Computed properties of Cu4SnSb (R-3m)

This crystal was derived from Au4SnSb (C2/m) by replacing Au by Cu.

Method
Structure relaxed by PBEsol in our DFT code. Relaxed separately: the hybrid HSE06 (our DFT code).

Computing times, on virtual CPUs of a shared AMD EPYC server
Method | k-points | One run
PBEsol (our DFT code) | 9×9×7 | 67 s on 1 CPU
r2SCAN (our DFT code) | 9×9×7 | 67 s on 1 CPU
HSE06 (our DFT code) | 7×7×6 | 2.1 min on 4 CPUs
One run is the wall time to compute the 6-atom cell from scratch, at fixed geometry with those k-points, plus any analysis of its bands, orbitals and charges, which differs between methods.

An atom moved by 1.3 Å as the cell relaxed, so its bonds may not be those that it was built with. The cell's proportions changed by 37% as it relaxed. A machine-learned potential finds that this structure, once disturbed, distorts and gains at least 52 meV per atom. The plasma energy is the unscreened one, from the bands' slopes on the Fermi surface, which was sampled on a fine grid of its own, and not on the k-mesh. It is not the plasmon's energy, which is shifted by transitions between bands. Among metals that have been measured, Drude fits to optical data mostly come within 10% of such values for simple and noble metals. They are up to about 40% lower for transition metals and their compounds, and lower still for strongly correlated ones. The mean over directions is a root mean square. The product ρλ of resistivity and mean free path follows from the Fermi surface alone, which was sampled on a fine grid of its own, and not on the k-mesh. It assumes one mean free path λ for all electrons, and gives neither ρ nor λ by itself. The smaller it is, the less resistivity a thin film's or wire's surfaces add. As a guide to real films it is rough: among metals that have been measured, fits to resistivity against thickness match it for some, and are larger for most, at times tenfold. The mean over directions is a harmonic one. HSE06 tends to make a metal's bands too wide and its moments too large, so a GGA is often nearer to measurement.

Structure
The crystal is trigonal (R-3m). Its primitive cell in POSCAR format:
Cu4SnSb
1.0
3.658 -2.112 -0.0381
3.658 2.112 -0.0381
-2.372 0 6.4174
Sn Sb Cu
1 1 4
Direct
0 0 0
0.5 0.5 0.5
0.2354 0.2354 0.7062
0.7646 0.7646 0.2938
0.3682 0.3682 0.1047
0.6318 0.6318 0.8953

Stability
At 0 K, PBEsol finds no imaginary vibration at the zone centre, though HSE06 finds it unstable, with imaginary vibration at the zone centre (down to 40i cm⁻¹). In PBEsol it is unstable against its elements.

Properties
Method | Formation energy (eV/atom) | Volume per atom (Å³) | Drude plasma energy (mean over directions), in eV | Resistivity times mean free path, ρλ (mean over directions), in 10⁻¹⁶ Ω m²
PBEsol | 0.139 | 16.46 | 6.77 | 10.1
HSE06 | 0.079 | 17.13 | n/a | n/a

It has no band gap in PBEsol. It has none in HSE06 either. Local-orbital PBEsol in the program SIESTA has no result, as it relaxes the parent to another structure.